Relaxed structures: TiSn2S3Se3

The amount of Bi in TiSn2S3Se3 was varied, by putting it in place of one Sn atom (next to 3 S and 3 Se) in cells of 36 and 18 atoms. In each cell the atoms and the lattice relaxed.

TiSn2S3Se3 (P3m1), relaxed in r2SCAN+D3(BJ) (VASP):
{"group": "P3m1", "cell": {"a": 3.656, "c": 18.063}, "sites": [["S", "1b", "1/3", "2/3", 0.0849], ["S", "1c", "2/3", "1/3", 0.5794], ["S", "1c", "2/3", "1/3", 0.9227], ["Se", "1b", "1/3", "2/3", 0.4141], ["Se", "1b", "1/3", "2/3", 0.7507], ["Se", "1c", "2/3", "1/3", 0.2509], ["Sn", "1a", 0, 0, 0.0039], ["Sn", "1a", 0, 0, 0.6608], ["Ti", "1a", 0, 0, 0.3326]]}

TiSn2S3Se3 (P3m1), relaxed in rev-vdW-DF2 (Quantum ESPRESSO):
{"group": "P3m1", "cell": {"a": 3.672, "c": 17.932}, "sites": [["S", "1b", "1/3", "2/3", 0.0874], ["S", "1c", "2/3", "1/3", 0.5769], ["S", "1c", "2/3", "1/3", 0.9209], ["Se", "1b", "1/3", "2/3", 0.4152], ["Se", "1b", "1/3", "2/3", 0.7527], ["Se", "1c", "2/3", "1/3", 0.2496], ["Sn", "1a", 0, 0, 0.0042], ["Sn", "1a", 0, 0, 0.6606], ["Ti", "1a", 0, 0, 0.3325]]}

TiSn2S3Se3 (P3m1), relaxed in LDA (CP2K):
{"group": "P3m1", "cell": {"a": 3.614, "c": 17.222}, "sites": [["S", "1b", "1/3", "2/3", 0.0904], ["S", "1c", "2/3", "1/3", 0.574], ["S", "1c", "2/3", "1/3", 0.9196], ["Se", "1b", "1/3", "2/3", 0.4176], ["Se", "1b", "1/3", "2/3", 0.7537], ["Se", "1c", "2/3", "1/3", 0.2472], ["Sn", "1a", 0, 0, 0.0051], ["Sn", "1a", 0, 0, 0.6598], ["Ti", "1a", 0, 0, 0.3325]]}

Bi substituting for Sn (next to 3 S and 3 Se) in TiSn2S3Se3 (P3m1), 12.5% Bi, relaxed in r2SCAN+D3(BJ) (VASP):
{"group": "P3m1", "cell": {"a": 7.343, "c": 18.1}, "sites": [["Bi", "1a", 0, 0, 0.6612], ["S", "1b", "1/3", "2/3", 0.5798], ["S", "1b", "1/3", "2/3", 0.9245], ["S", "1c", "2/3", "1/3", 0.0853], ["S", "3d", 0.1665, 0.3329, 0.0853], ["S", "3d", 0.3335, 0.1667, 0.924], ["S", "3d", 0.3518, 0.1759, 0.5766], ["Se", "1b", "1/3", "2/3", 0.2504], ["Se", "1c", "2/3", "1/3", 0.4119], ["Se", "1c", "2/3", "1/3", 0.7509], ["Se", "3d", 0.1668, 0.3336, 0.413], ["Se", "3d", 0.1739, 0.3478, 0.7531], ["Se", "3d", 0.3328, 0.1664, 0.2507], ["Sn", "1a", 0, 0, 0.0045], ["Sn", "3d", 0.5, 0, 0.0048], ["Sn", "3d", 0.5006, 0.0012, 0.6606], ["Ti", "1a", 0, 0, 0.332], ["Ti", "3d", 0.0001, 0.5001, 0.3318]]}

Bi substituting for Sn (next to 3 S and 3 Se) in TiSn2S3Se3 (P3m1), 12.5% Bi, relaxed in rev-vdW-DF2 (Quantum ESPRESSO):
{"group": "P3m1", "cell": {"a": 7.379, "c": 17.95}, "sites": [["Bi", "1a", 0, 0, 0.6609], ["S", "1b", "1/3", "2/3", 0.5772], ["S", "1b", "1/3", "2/3", 0.9227], ["S", "1c", "2/3", "1/3", 0.0879], ["S", "3d", 0.1664, 0.3328, 0.0879], ["S", "3d", 0.3336, 0.1668, 0.922], ["S", "3d", 0.3517, 0.1759, 0.574], ["Se", "1b", "1/3", "2/3", 0.2491], ["Se", "1c", "2/3", "1/3", 0.4128], ["Se", "1c", "2/3", "1/3", 0.7528], ["Se", "3d", 0.1669, 0.3337, 0.4141], ["Se", "3d", 0.1738, 0.3476, 0.7552], ["Se", "3d", 0.3327, 0.1663, 0.2495], ["Sn", "1a", 0, 0, 0.0047], ["Sn", "3d", 0.5, 0, 0.0052], ["Sn", "3d", 0.5006, 0.0011, 0.6603], ["Ti", "1a", 0, 0, 0.3318], ["Ti", "3d", 0.0004, 0.5002, 0.3318]]}

Bi substituting for Sn (next to 3 S and 3 Se) in TiSn2S3Se3 (P3m1), 12.5% Bi, relaxed in LDA (CP2K):
{"group": "P3m1", "cell": {"a": 7.266, "c": 17.236}, "sites": [["Bi", "1a", 0, 0, 0.6605], ["S", "1b", "1/3", "2/3", 0.5739], ["S", "1b", "1/3", "2/3", 0.9218], ["S", "1c", "2/3", "1/3", 0.0913], ["S", "3d", 0.1663, 0.3326, 0.0913], ["S", "3d", 0.3336, 0.1668, 0.9211], ["S", "3d", 0.3522, 0.1761, 0.5706], ["Se", "1b", "1/3", "2/3", 0.2465], ["Se", "1c", "2/3", "1/3", 0.415], ["Se", "1c", "2/3", "1/3", 0.7535], ["Se", "3d", 0.1669, 0.3339, 0.4165], ["Se", "3d", 0.1746, 0.3492, 0.7562], ["Se", "3d", 0.3325, 0.1663, 0.247], ["Sn", "1a", 0, 0, 0.0059], ["Sn", "3d", 0.5, 0, 0.0065], ["Sn", "3d", 0.5007, 0.0013, 0.659], ["Ti", "1a", 0, 0, 0.3318], ["Ti", "3d", 0.0003, 0.5001, 0.3317]]}

Bi substituting for Sn (next to 3 S and 3 Se) in TiSn2S3Se3 (P3m1), 25% Bi, relaxed in r2SCAN+D3(BJ) (VASP):
18
Lattice="3.6751 0 0 -1.8375 3.1827 0 0 0 36.2293" pbc="T T T"
Sn 0 0 0.032
S 0 2.122 1.487
Se 1.838 1.061 4.472
Ti 0 0 5.941
Se 0 2.122 7.402
S 1.838 1.061 10.275
Bi 0 0 11.954
Se 0 2.122 13.791
S 1.838 1.061 16.809
Sn 0 0 18.267
S 0 2.122 19.727
Se 1.838 1.061 22.718
Ti 0 0 24.183
Se 0 2.122 25.649
S 1.838 1.061 28.631
Sn 0 0 30.096
Se 0 2.122 31.712
S 1.838 1.061 34.802

Bi substituting for Sn (next to 3 S and 3 Se) in TiSn2S3Se3 (P3m1), 25% Bi, relaxed in rev-vdW-DF2 (Quantum ESPRESSO):
18
Lattice="3.6861 0 0 -1.8431 3.1923 0 0 0 36.0448" pbc="T T T"
Sn 0 0 0.034
S 0 2.128 1.521
Se 1.843 1.064 4.418
Ti 0 0 5.9
Se 0 2.128 7.371
S 1.843 1.064 10.155
Bi 0 0 11.86
Se 0 2.128 13.79
S 1.843 1.064 16.703
Sn 0 0 18.193
S 0 2.128 19.685
Se 1.843 1.064 22.59
Ti 0 0 24.067
Se 0 2.128 25.547
S 1.843 1.064 28.44
Sn 0 0 29.936
Se 0 2.128 31.583
S 1.843 1.064 34.589

Bi substituting for Sn (next to 3 S and 3 Se) in TiSn2S3Se3 (P3m1), 25% Bi, relaxed in LDA (CP2K):
18
Lattice="3.6328 0 0 -1.8164 3.1461 0 0 0 34.4742" pbc="T T T"
Sn 0 0 0.054
S 0 2.097 1.517
Se 1.816 1.049 4.184
Ti 0 0 5.643
Se 0 2.097 7.098
S 1.816 1.049 9.651
Bi 0 0 11.35
Se 0 2.097 13.23
S 1.816 1.049 15.933
Sn 0 0 17.403
S 0 2.097 18.872
Se 1.816 1.049 21.555
Ti 0 0 23.013
Se 0 2.097 24.473
S 1.816 1.049 27.145
Sn 0 0 28.619
Se 0 2.097 30.23
S 1.816 1.049 33.062
